Relaxed structures: TiTaSi4

In TiTaSi4, one Si atom in 20 (site 4 of 4) was replaced by Al or Ga. All runs used one cell of 30 atoms, in which the atoms and the lattice relaxed.

TiTaSi4 (C2), relaxed in PBE (VASP):
{"group": "C2", "cell": {"a": 3.556, "b": 13.804, "c": 3.589, "beta": 90.11}, "sites": [["Si", "2a", 0, 0.2532, 0], ["Si", "2a", 0, 0.5538, 0], ["Si", "2b", 0, 0.4362, 0.5], ["Si", "2b", 0, 0.7539, 0.5], ["Ta", "2b", 0, 0.1075, 0.5], ["Ti", "2a", 0, 0.8954, 0]]}

Al substituting for Si (site 4 of 4) in TiTaSi4 (C2), 1 in 20, relaxed in PBE (VASP):
30
Lattice="3.6092 -7.1348 0 -3.6039 -1.781 -6.867 3.6039 1.781 -6.867" pbc="T T T"
Ta 1.805 -3.567 -12.275
Si 1.793 -5.343 -10.251
Si 0.001 -3.565 -10.26
Si 3.609 -3.57 -10.26
Si 1.817 -1.791 -10.251
Al 0 0 -10.25
Ti -0.003 -5.347 -8.294
Ti 3.613 -1.788 -8.294
Ti 3.615 -5.307 -8.25
Ti -0.006 -1.828 -8.25
Si 1.819 -7.131 -7.781
Si 1.805 -3.567 -7.75
Si 1.79 -0.004 -7.781
Si -1.815 -3.576 -7.725
Si 5.425 -3.559 -7.725
Si 0.017 -7.151 -6.105
Si 0.011 -3.573 -6.132
Si 3.598 -3.562 -6.132
Si 0 0 -6.145
Si 3.592 0.016 -6.105
Ta 1.805 -5.35 -5.401
Ta 5.368 -5.35 -5.426
Ta -1.759 -1.785 -5.426
Ta 1.804 -1.784 -5.401
Si 1.819 -7.126 -3.381
Si 3.6 -5.352 -3.387
Si 1.805 -3.567 -3.383
Si 0.009 -1.783 -3.387
Si 1.79 -0.009 -3.381
Ti 0 0 -1.419

Ga substituting for Si (site 4 of 4) in TiTaSi4 (C2), 1 in 20, relaxed in PBE (VASP):
30
Lattice="3.6054 -7.1244 0 -3.6003 -1.7785 -6.891 3.6003 1.7785 -6.891" pbc="T T T"
Ta 1.803 -3.562 -12.313
Si 1.786 -5.331 -10.287
Si 0 -3.554 -10.294
Si 3.605 -3.57 -10.294
Si 1.82 -1.794 -10.287
Ga 0 0 -10.287
Ti 0.002 -5.341 -8.328
Ti 3.608 -5.307 -8.285
Ti -0.003 -1.818 -8.285
Ti 3.604 -1.783 -8.328
Si 1.812 -7.123 -7.785
Si -1.807 -3.569 -7.755
Si 1.803 -3.562 -7.771
Si 5.413 -3.556 -7.755
Si 1.793 -0.002 -7.785
Si 0.01 -3.568 -6.153
Si 3.596 -3.556 -6.153
Si 0 0 -6.165
Si 0.013 -7.136 -6.137
Si 3.593 0.011 -6.137
Ta 1.804 -5.344 -5.414
Ta 5.365 -5.341 -5.445
Ta -1.759 -1.783 -5.445
Ta 1.801 -1.78 -5.414
Si 1.822 -7.113 -3.395
Si 3.602 -5.341 -3.404
Si 1.803 -3.562 -3.392
Si 0.003 -1.784 -3.404
Si 1.784 -0.012 -3.395
Ti 0 0 -1.434
